Ba3SrZn3Cl14 (P31m)

This crystal was derived from Sr4Zn3F14 (Cm) by replacing 75% of the Sr by Ba in an ordered pattern, then replacing F by Cl.

We optimised the atoms and lattice with plane-wave r2SCAN in VASP, keeping the symmetry. We then ran the hybrid HSE06 (VASP) on the result. For comparison we relaxed it with PBEsol (GPAW) and the machine-learned potential SevenNet-l3i5.

Computing times, on virtual CPUs of a shared Intel Xeon server
Method | k-points | One run
r2SCAN (VASP) | 3×3×3 | not given
r2SCAN (GPAW) | 3×3×3 | 48 min on 8 CPUs
PBEsol (GPAW) | 3×3×3 | 6 min on 6 CPUs
GLLB-SC (GPAW) | 3×3×3 | 13 min on 2 CPUs
HSE12s (VASP) | 2×2×1 | not given
HSE06 (VASP) | 2×2×1 | not given
SevenNet-l3i5 | n/a | under 1 s on 1 CPU
One run is the wall time to compute the 21-atom cell from scratch, at fixed geometry with those k-points, plus any analysis of its bands, orbitals and charges, which differs between methods.

Band gap (eV): r2SCAN gives 4.59, HSE06 gives 5.46, PBEsol gives 3.84
Formation energy (eV/atom): r2SCAN gives −2.228, PBEsol gives −1.987, SevenNet-l3i5 gives −1.953
Volume per atom (Å³): r2SCAN gives 25.72, PBEsol gives 24.86, SevenNet-l3i5 gives 26.60
Bulk modulus (GPa): SevenNet-l3i5 gives 31
Harmonic-mean electron mass (m_e): r2SCAN gives 0.459, PBEsol gives 0.418

In r2SCAN the gap is nearly direct; the valence edge is mainly Cl p.

At 0 K, SevenNet-l3i5 finds it unstable, with imaginary vibration at the zone centre (down to 27i cm⁻¹).

Trigonal, P31m (No. 157), with a = 8.636 Å, c = 8.361 Å
Cl 3c (0, 0.7597, 0.723), 3c (0, 0.7388, 0.245), 3c (0, 0.3962, 0.994), 3c (0, 0.3914, 0.474), 2b (1/3, 2/3, 0.733)
Zn 3c (0, 0.4910, 0.732)
Ba 1a (0, 0, 0.993), 2b (1/3, 2/3, 0.240)
Sr 1a (0, 0, 0.474)

Zn has 5 Cl at 2.32 to 2.49 Å.